Relaxed structures: Cd2Hg2Zn3Te7

In Cd2Hg2Zn3Te7, one Te atom in 21 (site 2 of 7) was replaced by As or Bi. All runs used one cell of 42 atoms, in which the atoms and the lattice relaxed.

As substituting for Te (site 2 of 7) in Cd2Hg2Zn3Te7 (Cm), 1 in 21, relaxed in r2SCAN:
42
Lattice="-0.0033 7.7437 -0.0049 6.7013 3.869 -0.0098 -2.2058 -1.2735 -25.8399" pbc="T T T"
Te 0.011 0.006 -25.063
Te 2.253 3.894 -25.067
Te 4.495 7.748 -25.072
Cd 2.253 3.891 -22.25
Cd 4.493 7.749 -22.255
Cd 0.013 0.008 -22.246
Te 2.256 1.303 -21.17
Te 4.489 5.174 -21.153
Te 0.02 5.176 -21.148
Hg 2.25 1.299 -18.366
Hg 0.015 5.172 -18.339
Hg 4.483 5.171 -18.344
Te 4.483 2.588 -17.253
Te 2.251 6.469 -17.251
Te 0.023 2.59 -17.247
Zn 0.019 2.591 -14.587
Zn 4.486 2.59 -14.595
Zn 2.25 6.465 -14.592
Te 0.019 0.011 -13.798
Te 2.254 3.883 -13.806
Te 4.486 7.754 -13.811
Zn 0.013 0.007 -11.122
Zn 2.262 3.879 -11.131
Zn 4.487 7.764 -11.136
Te 2.252 1.3 -10.336
Te 0.028 5.171 -10.337
Te 4.489 5.182 -10.342
Cd 2.344 1.354 -7.464
Cd 4.466 5.047 -7.474
Cd -0.101 5.219 -7.469
As 4.483 2.588 -6.689
Te 0.009 2.583 -6.476
Te 2.238 6.46 -6.481
Hg 4.47 2.581 -4.178
Hg -0.006 2.583 -3.657
Hg 2.23 6.447 -3.662
Te -0.082 -0.047 -2.668
Te 2.319 3.82 -2.674
Te 4.464 7.842 -2.679
Zn 4.456 7.749 -0.052
Zn 2.235 3.859 -0.047
Zn 6.68 3.857 -0.049

As substituting for Te (site 2 of 7) in Cd2Hg2Zn3Te7 (Cm), 1 in 21, relaxed in PBEsol:
42
Lattice="0.0001 7.6757 -0.0034 6.6475 3.838 -0.0068 -2.1963 -1.268 -25.5777" pbc="T T T"
Te 0.008 0.005 -24.811
Te 2.233 3.858 -24.814
Te 4.458 7.681 -24.818
Cd 0.01 0.006 -22.022
Cd 2.233 3.855 -22.025
Cd 4.455 7.682 -22.029
Te 2.233 1.289 -20.957
Te 0.017 5.127 -20.936
Te 4.449 5.127 -20.94
Hg 2.228 1.286 -18.178
Hg 0.013 5.124 -18.154
Hg 4.444 5.125 -18.158
Te 0.017 2.564 -17.073
Te 4.441 2.564 -17.079
Te 2.229 6.409 -17.077
Zn 0.012 2.564 -14.436
Zn 4.441 2.564 -14.442
Zn 2.226 6.404 -14.439
Te 0.01 0.006 -13.658
Te 2.228 3.845 -13.663
Te 4.443 7.683 -13.666
Zn 0.002 0.001 -11.003
Zn 2.235 3.839 -11.009
Zn 4.443 7.692 -11.012
Te 2.221 1.282 -10.225
Te 0.018 5.119 -10.226
Te 4.443 5.132 -10.23
Cd 2.323 1.341 -7.386
Cd 4.433 5.004 -7.393
Cd -0.097 5.175 -7.389
As 4.441 2.564 -6.609
Te 0.006 2.56 -6.418
Te 2.22 6.401 -6.422
Hg 4.434 2.56 -4.103
Hg 0.001 2.56 -3.628
Hg 2.218 6.396 -3.631
Te 2.301 3.791 -2.651
Te 4.433 7.773 -2.654
Te -0.079 -0.046 -2.647
Zn 2.223 3.831 -0.042
Zn 6.634 3.83 -0.044
Zn 4.429 7.686 -0.045

Bi substituting for Te (site 2 of 7) in Cd2Hg2Zn3Te7 (Cm), 1 in 21, spin-polarized, relaxed in r2SCAN:
42
Lattice="-0.0008 7.7818 -0.0007 6.7381 3.8902 -0.0014 -2.242 -1.2944 -25.9782" pbc="T T T"
Zn 0.003 2.595 -25.942
Zn 4.494 2.594 -25.942
Zn 2.248 6.487 -25.943
Te 0 0 -25.142
Te 2.249 3.895 -25.142
Te 4.497 7.782 -25.143
Cd 0 0 -22.314
Cd 2.249 3.895 -22.314
Cd 4.497 7.782 -22.315
Te 2.249 1.298 -21.257
Te 4.495 5.19 -21.25
Te 0.003 5.19 -21.25
Hg 2.246 1.296 -18.444
Hg 0.004 5.188 -18.434
Hg 4.494 5.192 -18.435
Te 0.004 2.595 -17.362
Te 4.493 2.594 -17.374
Te 2.248 6.488 -17.363
Zn 0.004 2.595 -14.719
Zn 4.495 2.595 -14.734
Zn 2.249 6.487 -14.72
Te -0.002 -0.001 -13.93
Te 2.254 3.89 -13.933
Te 4.496 7.789 -13.933
Zn -0.005 -0.003 -11.276
Zn 2.259 3.89 -11.279
Zn 4.497 7.794 -11.28
Te 2.234 1.29 -10.476
Te 0.022 5.18 -10.473
Te 4.496 5.21 -10.474
Cd 2.162 1.248 -7.637
Cd 0.081 5.134 -7.632
Cd 4.486 5.285 -7.632
Bi 4.495 2.595 -6.741
Te 0.001 2.589 -6.443
Te 2.242 6.489 -6.443
Hg 4.492 2.593 -3.996
Hg 0 2.594 -3.554
Hg 2.246 6.485 -3.555
Te -0.065 -0.037 -2.601
Te 2.31 3.854 -2.602
Te 4.492 7.855 -2.603

Bi substituting for Te (site 2 of 7) in Cd2Hg2Zn3Te7 (Cm), 1 in 21, spin-polarized, relaxed in PBEsol:
42
Lattice="0.0007 7.7141 -0.0009 6.6816 3.8576 -0.0018 -2.222 -1.2829 -25.7093" pbc="T T T"
Zn 0.003 2.576 -25.672
Zn 4.461 2.576 -25.673
Zn 2.233 6.429 -25.673
Te 0.005 0.003 -24.886
Te 2.232 3.86 -24.887
Te 4.46 7.718 -24.888
Cd 0.003 0.002 -22.089
Cd 2.233 3.862 -22.089
Cd 4.462 7.717 -22.09
Te 2.232 1.288 -21.041
Te 0.006 5.145 -21.035
Te 4.46 5.146 -21.036
Hg 2.228 1.286 -18.255
Hg 0.007 5.143 -18.248
Hg 4.458 5.148 -18.249
Te 0.005 2.573 -17.185
Te 4.456 2.573 -17.198
Te 2.231 6.432 -17.186
Zn 0.003 2.572 -14.559
Zn 4.457 2.573 -14.576
Zn 2.23 6.431 -14.56
Te -0.003 -0.002 -13.786
Te 2.235 3.856 -13.788
Te 4.457 7.722 -13.789
Zn 4.458 7.728 -11.15
Zn -0.008 -0.005 -11.147
Zn 2.241 3.853 -11.149
Te 2.213 1.278 -10.362
Te 0.02 5.134 -10.362
Te 4.457 5.165 -10.363
Cd 2.155 1.244 -7.55
Cd 0.074 5.099 -7.549
Cd 4.454 5.229 -7.55
Bi 4.457 2.573 -6.645
Te 0.001 2.57 -6.388
Te 2.227 6.43 -6.389
Hg 4.455 2.572 -3.904
Hg 0.002 2.572 -3.553
Hg 2.229 6.43 -3.553
Te -0.054 -0.031 -2.58
Te 2.283 3.827 -2.58
Te 4.456 7.778 -2.581
